Relaxed structures: NbSe2

A uniaxial stress strained NbSe2 along [11-20]. Positive strain is tensile. The atoms and the rest of the lattice relaxed, so that the only stress is the imposed one.

NbSe2 (P63/mmc), relaxed in LDA (VASP):
{"group": "P6_3/mmc", "cell": {"a": 3.407, "c": 12.532}, "sites": [["Nb", "2c", "1/3", "2/3", 0.25], ["Se", "4f", "1/3", "2/3", 0.6165]]}

NbSe2 (P63/mmc), relaxed in vdW-DF3-opt1 (Quantum ESPRESSO):
{"group": "P6_3/mmc", "cell": {"a": 3.437, "c": 12.757}, "sites": [["Nb", "2c", "1/3", "2/3", 0.25], ["Se", "4f", "1/3", "2/3", 0.6193]]}

NbSe2 (P63/mmc), -1% uniaxial strain along [11-20], relaxed in r2SCAN+D3(BJ) (our DFT code):
{"group": "Cmcm", "cell": {"a": 3.424, "b": 6.012, "c": 12.92}, "sites": [["Nb", "4c", 0, 0.3334, 0.25], ["Se", "8f", 0, 0.3344, 0.6211]]}

NbSe2 (P63/mmc), -1% uniaxial strain along [11-20], relaxed in rVV10 (our DFT code):
{"group": "Cmcm", "cell": {"a": 3.472, "b": 6.094, "c": 13.001}, "sites": [["Nb", "4c", 0, 0.3335, 0.25], ["Se", "8f", 0, 0.3342, 0.6194]]}

NbSe2 (P63/mmc), -1% uniaxial strain along [11-20], relaxed in LDA (VASP):
{"group": "Cmcm", "cell": {"a": 3.373, "b": 5.92, "c": 12.551}, "sites": [["Nb", "4c", 0, 0.3339, 0.25], ["Se", "8f", 0, 0.3339, 0.6164]]}

NbSe2 (P63/mmc), -1% uniaxial strain along [11-20], relaxed in vdW-DF3-opt1 (Quantum ESPRESSO):
{"group": "Cmcm", "cell": {"a": 3.402, "b": 5.972, "c": 12.78}, "sites": [["Nb", "4c", 0, 0.3332, 0.25], ["Se", "8f", 0, 0.3346, 0.6192]]}

NbSe2 (P63/mmc), -1% uniaxial strain along [11-20], relaxed in HSE06+D3(BJ) (our DFT code):
{"group": "Cmcm", "cell": {"a": 3.357, "b": 5.895, "c": 12.401}, "sites": [["Nb", "4c", 0, 0.3321, 0.25], ["Se", "8f", 0, 0.3355, 0.6158]]}

NbSe2 (P63/mmc), +1% uniaxial strain along [11-20], relaxed in r2SCAN+D3(BJ) (our DFT code):
{"group": "Cmcm", "cell": {"a": 3.494, "b": 5.971, "c": 12.884}, "sites": [["Nb", "4c", 0, 0.3336, 0.75], ["Se", "8f", 0, 0.332, 0.1213]]}

NbSe2 (P63/mmc), +1% uniaxial strain along [11-20], relaxed in rVV10 (our DFT code):
{"group": "Cmcm", "cell": {"a": 3.542, "b": 6.053, "c": 12.95}, "sites": [["Nb", "4c", 0, 0.3338, 0.75], ["Se", "8f", 0, 0.3318, 0.1196]]}

NbSe2 (P63/mmc), +1% uniaxial strain along [11-20], relaxed in LDA (VASP):
{"group": "Cmcm", "cell": {"a": 3.441, "b": 5.881, "c": 12.513}, "sites": [["Nb", "4c", 0, 0.3321, 0.75], ["Se", "8f", 0, 0.3334, 0.1167]]}

NbSe2 (P63/mmc), +1% uniaxial strain along [11-20], relaxed in vdW-DF3-opt1 (Quantum ESPRESSO):
{"group": "Cmcm", "cell": {"a": 3.471, "b": 5.931, "c": 12.737}, "sites": [["Nb", "4c", 0, 0.333, 0.75], ["Se", "8f", 0, 0.3325, 0.1194]]}

NbSe2 (P63/mmc), +1% uniaxial strain along [11-20], relaxed in HSE06+D3(BJ) (our DFT code):
{"group": "Cmcm", "cell": {"a": 3.425, "b": 5.851, "c": 12.369}, "sites": [["Nb", "4c", 0, 0.3355, 0.75], ["Se", "8f", 0, 0.3304, 0.1161]]}

NbSe2 (P63/mmc), +2% uniaxial strain along [11-20], relaxed in r2SCAN+D3(BJ) (our DFT code):
{"group": "Cmcm", "cell": {"a": 3.528, "b": 5.949, "c": 12.864}, "sites": [["Nb", "4c", 0, 0.3332, 0.75], ["Se", "8f", 0, 0.3311, 0.1214]]}

NbSe2 (P63/mmc), +2% uniaxial strain along [11-20], relaxed in rVV10 (our DFT code):
{"group": "Cmcm", "cell": {"a": 3.577, "b": 6.031, "c": 12.929}, "sites": [["Nb", "4c", 0, 0.3334, 0.75], ["Se", "8f", 0, 0.331, 0.1196]]}

NbSe2 (P63/mmc), +2% uniaxial strain along [11-20], relaxed in LDA (VASP):
{"group": "Cmcm", "cell": {"a": 3.475, "b": 5.86, "c": 12.492}, "sites": [["Nb", "4c", 0, 0.3313, 0.75], ["Se", "8f", 0, 0.333, 0.1168]]}

NbSe2 (P63/mmc), +2% uniaxial strain along [11-20], relaxed in vdW-DF3-opt1 (Quantum ESPRESSO):
{"group": "Cmcm", "cell": {"a": 3.505, "b": 5.909, "c": 12.718}, "sites": [["Nb", "4c", 0, 0.3323, 0.75], ["Se", "8f", 0, 0.3319, 0.1195]]}

NbSe2 (P63/mmc), +2% uniaxial strain along [11-20], relaxed in HSE06+D3(BJ) (our DFT code):
{"group": "Cmcm", "cell": {"a": 3.459, "b": 5.829, "c": 12.356}, "sites": [["Nb", "4c", 0, 0.3379, 0.75], ["Se", "8f", 0, 0.3273, 0.1163]]}

NbSe2 (P63/mmc), +2% uniaxial strain along [11-20], other dimensions held, relaxed in r2SCAN+D3(BJ) (our DFT code):
{"group": "Cmcm", "cell": {"a": 3.528, "b": 5.991, "c": 12.907}, "sites": [["Nb", "4c", 0, 0.333, 0.75], ["Se", "8f", 0, 0.332, 0.1221]]}

NbSe2 (P63/mmc), +2% uniaxial strain along [11-20], other dimensions held, relaxed in rVV10 (our DFT code):
{"group": "Cmcm", "cell": {"a": 3.577, "b": 6.075, "c": 12.974}, "sites": [["Nb", "4c", 0, 0.3328, 0.75], ["Se", "8f", 0, 0.3322, 0.1203]]}

NbSe2 (P63/mmc), +2% uniaxial strain along [11-20], other dimensions held, relaxed in LDA (VASP):
{"group": "Cmcm", "cell": {"a": 3.475, "b": 5.901, "c": 12.532}, "sites": [["Nb", "4c", 0, 0.3319, 0.75], ["Se", "8f", 0, 0.333, 0.1175]]}

NbSe2 (P63/mmc), +2% uniaxial strain along [11-20], other dimensions held, relaxed in vdW-DF3-opt1 (Quantum ESPRESSO):
{"group": "Cmcm", "cell": {"a": 3.505, "b": 5.952, "c": 12.758}, "sites": [["Nb", "4c", 0, 0.3325, 0.75], ["Se", "8f", 0, 0.3324, 0.1202]]}

NbSe2 (P63/mmc), +2% uniaxial strain along [11-20], other dimensions held, relaxed in HSE06+D3(BJ) (our DFT code):
{"group": "Cmcm", "cell": {"a": 3.459, "b": 5.874, "c": 12.384}, "sites": [["Nb", "4c", 0, 0.3359, 0.75], ["Se", "8f", 0, 0.3297, 0.1168]]}
